Relaxed structures: Sr3Sn2O7

In Sr3Sn2O7, one O atom in 14 (site 1 of 4) was replaced by C or Ge. All runs used one cell of 24 atoms, in which the atoms and the lattice relaxed.

Sr3Sn2O7 (Cmcm), relaxed in HISS:
{"group": "Cmcm", "cell": {"a": 20.43, "b": 5.748, "c": 5.679}, "sites": [["O", "4c", 0, 0.3124, 0.75], ["O", "8e", 0.085, 0, 0], ["O", "8e", 0.1093, 0.5, 0], ["O", "8g", 0.1964, 0.198, 0.75], ["Sn", "8g", 0.0983, 0.2511, 0.75], ["Sr", "4c", 0, 0.2474, 0.25], ["Sr", "8g", 0.1868, 0.2385, 0.25]]}

C substituting for O (site 1 of 4) in Sr3Sn2O7 (Cmcm), 1 in 14, spin-polarized, relaxed in HSE06:
{"group": "Amm2", "cell": {"a": 5.764, "b": 20.661, "c": 5.839}, "sites": [["C", "2b", 0.5, 0, 0.3072], ["O", "2a", 0, 0, 0.6755], ["O", "4d", 0, 0.1971, 0.8133], ["O", "4e", 0.5, 0.1983, 0.1893], ["O", "8f", 0.2475, 0.1151, 0.5011], ["O", "8f", 0.2493, 0.0845, 0.997], ["Sn", "4d", 0, 0.0997, 0.7468], ["Sn", "4e", 0.5, 0.1029, 0.2543], ["Sr", "2a", 0, 0, 0.2368], ["Sr", "2b", 0.5, 0, 0.7785], ["Sr", "4d", 0, 0.1883, 0.2369], ["Sr", "4e", 0.5, 0.1867, 0.7641]]}

C substituting for O (site 1 of 4) in Sr3Sn2O7 (Cmcm), 1 in 14, spin-polarized, relaxed in PBEsol:
{"group": "Amm2", "cell": {"a": 5.762, "b": 20.571, "c": 5.857}, "sites": [["C", "2b", 0.5, 0, 0.3118], ["O", "2a", 0, 0, 0.6672], ["O", "4d", 0, 0.1979, 0.8179], ["O", "4e", 0.5, 0.199, 0.1858], ["O", "8f", 0.2475, 0.1174, 0.5015], ["O", "8f", 0.2494, 0.0832, 0.997], ["Sn", "4d", 0, 0.0998, 0.7465], ["Sn", "4e", 0.5, 0.103, 0.2548], ["Sr", "2a", 0, 0, 0.2343], ["Sr", "2b", 0.5, 0, 0.779], ["Sr", "4d", 0, 0.1884, 0.2366], ["Sr", "4e", 0.5, 0.1869, 0.7653]]}

C substituting for O (site 1 of 4) in Sr3Sn2O7 (Cmcm), 1 in 14, spin-polarized, relaxed in r2SCAN:
{"group": "Amm2", "cell": {"a": 5.768, "b": 20.713, "c": 5.846}, "sites": [["C", "2b", 0.5, 0, 0.3053], ["O", "2a", 0, 0, 0.6772], ["O", "4d", 0, 0.1973, 0.811], ["O", "4e", 0.5, 0.1984, 0.192], ["O", "8f", 0.2475, 0.1145, 0.5012], ["O", "8f", 0.2493, 0.0849, 0.9971], ["Sn", "4d", 0, 0.0996, 0.7471], ["Sn", "4e", 0.5, 0.1027, 0.254], ["Sr", "2a", 0, 0, 0.2381], ["Sr", "2b", 0.5, 0, 0.7758], ["Sr", "4d", 0, 0.188, 0.2375], ["Sr", "4e", 0.5, 0.1866, 0.7636]]}

C substituting for O (site 1 of 4) in Sr3Sn2O7 (Cmcm), 1 in 14, spin-polarized, relaxed in r2SCAN+D3(BJ)-ATM:
{"group": "Amm2", "cell": {"a": 5.752, "b": 20.665, "c": 5.832}, "sites": [["C", "2b", 0.5, 0, 0.3057], ["O", "2a", 0, 0, 0.6772], ["O", "4d", 0, 0.1974, 0.811], ["O", "4e", 0.5, 0.1985, 0.192], ["O", "8f", 0.2475, 0.1145, 0.5012], ["O", "8f", 0.2494, 0.0848, 0.9971], ["Sn", "4d", 0, 0.0996, 0.7471], ["Sn", "4e", 0.5, 0.1027, 0.2539], ["Sr", "2a", 0, 0, 0.2383], ["Sr", "2b", 0.5, 0, 0.7752], ["Sr", "4d", 0, 0.1881, 0.2377], ["Sr", "4e", 0.5, 0.1867, 0.7635]]}

C substituting for O (site 1 of 4) in Sr3Sn2O7 (Cmcm), 1 in 14, spin-polarized, relaxed in HISS:
{"group": "Amm2", "cell": {"a": 5.722, "b": 20.607, "c": 5.795}, "sites": [["C", "2b", 0.5, 0, 0.3041], ["O", "2a", 0, 0, 0.6811], ["O", "4d", 0, 0.1968, 0.8095], ["O", "4e", 0.5, 0.1979, 0.1927], ["O", "8f", 0.2475, 0.1136, 0.501], ["O", "8f", 0.2493, 0.0854, 0.997], ["Sn", "4d", 0, 0.0995, 0.747], ["Sn", "4e", 0.5, 0.1026, 0.2539], ["Sr", "2a", 0, 0, 0.2385], ["Sr", "2b", 0.5, 0, 0.7765], ["Sr", "4d", 0, 0.1881, 0.2373], ["Sr", "4e", 0.5, 0.1867, 0.7634]]}

Ge substituting for O (site 1 of 4) in Sr3Sn2O7 (Cmcm), 1 in 14, relaxed in HSE06:
{"group": "Amm2", "cell": {"a": 5.878, "b": 20.742, "c": 6.065}, "sites": [["Ge", "2b", 0.5, 0, 0.4324], ["O", "2a", 0, 0, 0.6447], ["O", "4d", 0, 0.1977, 0.8135], ["O", "4e", 0.5, 0.2021, 0.1674], ["O", "8f", 0.2388, 0.0866, 0.9922], ["O", "8f", 0.2416, 0.1237, 0.4922], ["Sn", "4d", 0, 0.1022, 0.7322], ["Sn", "4e", 0.5, 0.1112, 0.2542], ["Sr", "2a", 0, 0, 0.2032], ["Sr", "2b", 0.5, 0, 0.8881], ["Sr", "4d", 0, 0.1897, 0.2167], ["Sr", "4e", 0.5, 0.1854, 0.7629]]}

Ge substituting for O (site 1 of 4) in Sr3Sn2O7 (Cmcm), 1 in 14, relaxed in PBEsol:
{"group": "Amm2", "cell": {"a": 5.874, "b": 20.636, "c": 6.089}, "sites": [["Ge", "2b", 0.5, 0, 0.436], ["O", "2a", 0, 0, 0.6358], ["O", "4d", 0, 0.1987, 0.8157], ["O", "4e", 0.5, 0.2032, 0.1643], ["O", "8f", 0.2378, 0.0859, 0.9933], ["O", "8f", 0.2421, 0.125, 0.4929], ["Sn", "4d", 0, 0.1023, 0.7322], ["Sn", "4e", 0.5, 0.1113, 0.2532], ["Sr", "2a", 0, 0, 0.205], ["Sr", "2b", 0.5, 0, 0.889], ["Sr", "4d", 0, 0.1895, 0.2157], ["Sr", "4e", 0.5, 0.1853, 0.7635]]}

Ge substituting for O (site 1 of 4) in Sr3Sn2O7 (Cmcm), 1 in 14, relaxed in r2SCAN:
{"group": "Amm2", "cell": {"a": 5.875, "b": 20.814, "c": 6.07}, "sites": [["Ge", "2b", 0.5, 0, 0.4289], ["O", "2a", 0, 0, 0.6485], ["O", "4d", 0, 0.1979, 0.8117], ["O", "4e", 0.5, 0.2022, 0.1692], ["O", "8f", 0.2391, 0.0869, 0.9927], ["O", "8f", 0.2413, 0.1233, 0.492], ["Sn", "4d", 0, 0.1021, 0.7328], ["Sn", "4e", 0.5, 0.1109, 0.2529], ["Sr", "2a", 0, 0, 0.2071], ["Sr", "2b", 0.5, 0, 0.8843], ["Sr", "4d", 0, 0.1896, 0.2172], ["Sr", "4e", 0.5, 0.1854, 0.7623]]}

Ge substituting for O (site 1 of 4) in Sr3Sn2O7 (Cmcm), 1 in 14, relaxed in r2SCAN+D3(BJ)-ATM:
{"group": "Amm2", "cell": {"a": 5.854, "b": 20.774, "c": 6.054}, "sites": [["Ge", "2b", 0.5, 0, 0.4286], ["O", "2a", 0, 0, 0.6492], ["O", "4d", 0, 0.198, 0.8114], ["O", "4e", 0.5, 0.2024, 0.1693], ["O", "8f", 0.2392, 0.087, 0.993], ["O", "8f", 0.2412, 0.1232, 0.4918], ["Sn", "4d", 0, 0.1021, 0.7329], ["Sn", "4e", 0.5, 0.1108, 0.2525], ["Sr", "2a", 0, 0, 0.2083], ["Sr", "2b", 0.5, 0, 0.8839], ["Sr", "4d", 0, 0.1896, 0.2173], ["Sr", "4e", 0.5, 0.1855, 0.762]]}

Ge substituting for O (site 1 of 4) in Sr3Sn2O7 (Cmcm), 1 in 14, relaxed in HISS:
{"group": "Amm2", "cell": {"a": 5.824, "b": 20.73, "c": 6.008}, "sites": [["Ge", "2b", 0.5, 0, 0.4275], ["O", "2a", 0, 0, 0.6522], ["O", "4d", 0, 0.1972, 0.8113], ["O", "4e", 0.5, 0.2015, 0.1701], ["O", "8f", 0.2396, 0.0872, 0.9924], ["O", "8f", 0.2412, 0.1227, 0.4917], ["Sn", "4d", 0, 0.1021, 0.7324], ["Sn", "4e", 0.5, 0.1108, 0.2537], ["Sr", "2a", 0, 0, 0.204], ["Sr", "2b", 0.5, 0, 0.8852], ["Sr", "4d", 0, 0.1899, 0.218], ["Sr", "4e", 0.5, 0.1856, 0.7618]]}
